Relaxed structures: Ca2SnO4

In Ca2SnO4, one Sn atom in 4 was replaced by As or Pt. All runs used one cell of 28 atoms, in which the atoms and the lattice relaxed.

As substituting for Sn in Ca2SnO4 (Pbam), 1 in 4, relaxed in r2SCAN:
{"group": "C2/m", "cell": {"a": 11.488, "b": 6.516, "c": 9.638, "beta": 90.54}, "sites": [["As", "2b", 0, 0.5, 0], ["Ca", "8j", 0.0364, 0.2509, 0.684], ["Ca", "8j", 0.2133, 0.2502, 0.1795], ["O", "4i", 0.065, 0.5, 0.1854], ["O", "4i", 0.0678, 0, 0.194], ["O", "4i", 0.183, 0, 0.6944], ["O", "4i", 0.1833, 0.5, 0.694], ["O", "8j", 0.1112, 0.2554, 0.9521], ["O", "8j", 0.136, 0.2511, 0.4506], ["Sn", "2a", 0, 0, 0], ["Sn", "4i", 0.2495, 0, 0.4996]]}

As substituting for Sn in Ca2SnO4 (Pbam), 1 in 4, relaxed in PBEsol:
{"group": "C2/m", "cell": {"a": 11.451, "b": 6.507, "c": 9.593, "beta": 90.52}, "sites": [["As", "2b", 0, 0.5, 0], ["Ca", "8j", 0.0367, 0.251, 0.684], ["Ca", "8j", 0.213, 0.2503, 0.1795], ["O", "4i", 0.0653, 0.5, 0.1869], ["O", "4i", 0.0682, 0, 0.1955], ["O", "4i", 0.1825, 0, 0.6963], ["O", "4i", 0.1831, 0.5, 0.6956], ["O", "8j", 0.1118, 0.257, 0.9521], ["O", "8j", 0.135, 0.2511, 0.4506], ["Sn", "2a", 0, 0, 0], ["Sn", "4i", 0.2494, 0, 0.4997]]}

Pt substituting for Sn in Ca2SnO4 (Pbam), 1 in 4, relaxed in r2SCAN:
{"group": "C2/m", "cell": {"a": 11.478, "b": 6.506, "c": 9.669, "beta": 90.07}, "sites": [["Ca", "8j", 0.0354, 0.2522, 0.6835], ["Ca", "8j", 0.2136, 0.2505, 0.1813], ["O", "4i", 0.0684, 0, 0.1928], ["O", "4i", 0.0694, 0.5, 0.1941], ["O", "4i", 0.1818, 0, 0.695], ["O", "4i", 0.1834, 0.5, 0.6932], ["O", "8j", 0.1104, 0.2566, 0.952], ["O", "8j", 0.1362, 0.2506, 0.4514], ["Pt", "2b", 0, 0.5, 0], ["Sn", "2a", 0, 0, 0], ["Sn", "4i", 0.2494, 0, 0.5004]]}

Pt substituting for Sn in Ca2SnO4 (Pbam), 1 in 4, relaxed in PBEsol:
{"group": "C2/m", "cell": {"a": 11.439, "b": 6.498, "c": 9.618, "beta": 90.05}, "sites": [["Ca", "8j", 0.0357, 0.2524, 0.6838], ["Ca", "8j", 0.2132, 0.2506, 0.1812], ["O", "4i", 0.069, 0, 0.1946], ["O", "4i", 0.0695, 0.5, 0.1947], ["O", "4i", 0.1814, 0, 0.6969], ["O", "4i", 0.1831, 0.5, 0.6949], ["O", "8j", 0.1106, 0.2584, 0.9519], ["O", "8j", 0.1352, 0.2507, 0.4512], ["Pt", "2b", 0, 0.5, 0], ["Sn", "2a", 0, 0, 0], ["Sn", "4i", 0.2493, 0, 0.5004]]}

Pt substituting for Sn in Ca2SnO4 (Pbam), 1 in 4, relaxed in HISS:
{"group": "C2/m", "cell": {"a": 11.406, "b": 6.45, "c": 9.67, "beta": 90.05}, "sites": [["Ca", "8j", 0.0346, 0.2521, 0.6832], ["Ca", "8j", 0.2146, 0.2505, 0.181], ["O", "4i", 0.0682, 0, 0.1905], ["O", "4i", 0.0688, 0.5, 0.1912], ["O", "4i", 0.182, 0, 0.6928], ["O", "4i", 0.1836, 0.5, 0.6912], ["O", "8j", 0.1091, 0.2575, 0.9532], ["O", "8j", 0.1372, 0.2505, 0.4522], ["Pt", "2b", 0, 0.5, 0], ["Sn", "2a", 0, 0, 0], ["Sn", "4i", 0.2494, 0, 0.5004]]}
